Magnetic moments of DyFe4P12 (Im-3)

The starting structure is that of CeFe4As12 (Im-3), with Ce replaced by Dy, and As replaced by P.

Method
VASP relaxed the atoms and the lattice in PBE, with PBE PAW potentials (P, Fe_pv, Dy_3), a 520 eV cutoff, Gaussian smearing of 0.1 eV and 5×5×5 k-points along the computed cell's own vectors. The spins are collinear and spin–orbit coupling is left out, so no moment has an orbital part. An atom's moment is the part within a sphere round it, so the atoms' moments needn't add up to the cell's.

Computing times, on virtual CPUs of a shared server
Method | k-points | Work | Runs | Total CPU time
PBE (VASP) | 5×5×5 | 1 cell of 17 atoms, relaxed | 3 | 40 min
A total includes any relaxation, mostly from another method's geometry, and further runs for band edges, spin states, other properties or references, whose cells and meshes can differ.

The 4f electrons of Dy are frozen in the core, as in Dy³⁺, so no computed moment includes theirs. By Hund's rules the free ion has 10 μB, from spin and orbit together, and a crystal's field can lower that. The PBE formation energy is against the pure elements, each relaxed by the same method, and has no fitted corrections. In a test on known compounds, such values lay typically 0.05 eV per atom from measured enthalpies, and over 0.18 in one case of ten. It doesn't show whether the crystal is stable against other compounds.

Structure
The crystal is cubic, Im-3 (No. 204), with a = 7.777 Å. These and the sites are of the conventional cell, and the computed one has 17 atoms.

Element | Site | Position | Spin moment in PBE, without the 4f electrons of Dy (μB)
P | 24g | 0, 0.3518, 0.1505 | 0.00
Fe | 8c | 1/4, 1/4, 1/4 | 0.00
Dy | 2a | 0, 0, 0 | 0.00

Results
Net spin moment of the 17-atom cell, without the 4f electrons of Dy: PBE gives 0.00 μB
Formation energy: PBE gives −0.615 eV/atom
Volume: PBE gives 13.84 Å³ per atom

In PBE the state given has no atom with a moment of 0.1 μB or more, and no gap or one of under 0.1 eV. Its spins started with sizes of 3 μB on Fe. The crystal was first relaxed from a start with parallel spins, and two other patterns of signs were then tried at that geometry. Both ended with much the same moments as the first. An order that wasn't tried may lie lower. The relaxation kept the symmetry of the atoms and their starting spins. Any distortions of under 0.02 Å were then averaged out.

Experiment
The measured lattice constant a is 7.7892 Å (Kihou et al., 2004), while PBE gives 7.777 Å.